Computed properties of Fe4As4Te3Se (P1)

Fe4As4Te3Se was derived from FeAsTe (P21/c) by replacing 25% of the Te by Se in an ordered pattern.

How was it computed?
Structure relaxed by r2SCAN in the program VASP. Relaxed separately: the hybrid HSE06 (VASP) and PBEsol (VASP).

Computing times, on virtual CPUs of a shared Intel Xeon server
Method | k-points | One run
r2SCAN (VASP) | 5×5×5 | not given
r2SCAN (GPAW) | 5×5×5 | 10 min on 8 CPUs
PBEsol (VASP) | 5×5×5 | not given
mBEEF (VASP) | 5×5×5 | not given
HSE06 (VASP) | 3×3×3 | not given
One run is the wall time to compute the 12-atom cell from scratch, at fixed geometry with those k-points, plus any analysis of its bands, orbitals and charges, which differs between methods. Semilocal runs correct the energies, forces and stresses of HSE06 (VASP) for a coarse k-mesh, and a single run's time leaves them out.

The HSE06 k-mesh misses a band edge, which was reached by a step of 0.13 eV along the r2SCAN bands. The properties listed below are for a state with no moment on Fe. Spin-orbit coupling is left out of the properties listed below, though the crystal holds Te. The HSE06 k-mesh is coarse, which can put its gap about 0.05 eV off.

What does the calculation predict?
Method | Band gap (eV) | Formation energy (eV/atom) | Volume per atom (Å³) | Harmonic-mean electron mass (m_e)
r2SCAN | 0.87 | −0.150 | 17.41 | n/a
HSE06 | 1.64 | −0.010 | 17.13 | n/a
PBEsol | 0.53 | −0.356 | 16.93 | 1.121

In r2SCAN the valence edge is mainly Fe d; the conduction edge is mainly Fe d.

What is known of its stability?
At 0 K, the machine-learned potential PET-OMat-S finds no imaginary vibration at the zone centre. Its r2SCAN energy of mixing from FeAsTe and FeAsSe in the P21/c structure is +15 meV/atom.

Where are the atoms?
The crystal is triclinic (P1). Its primitive cell in POSCAR format:
Fe4As4Te3Se
1.0
6.139 0.0178 0.0046
0.0174 6.0455 -0.0107
-2.5135 -0.0174 5.6284
Fe As Se Te
4 4 1 3
Direct
0.2167 0.5053 0.7066
0.7857 0.4908 0.2925
0.7802 0.0105 0.7903
0.2173 0.993 0.2122
0.1446 0.6475 0.3372
0.8551 0.3512 0.6615
0.8568 0.1488 0.1642
0.1455 0.8569 0.8354
0.3449 0.1264 0.6338
0.6533 0.8716 0.3666
0.6524 0.6283 0.8651
0.3475 0.3698 0.1345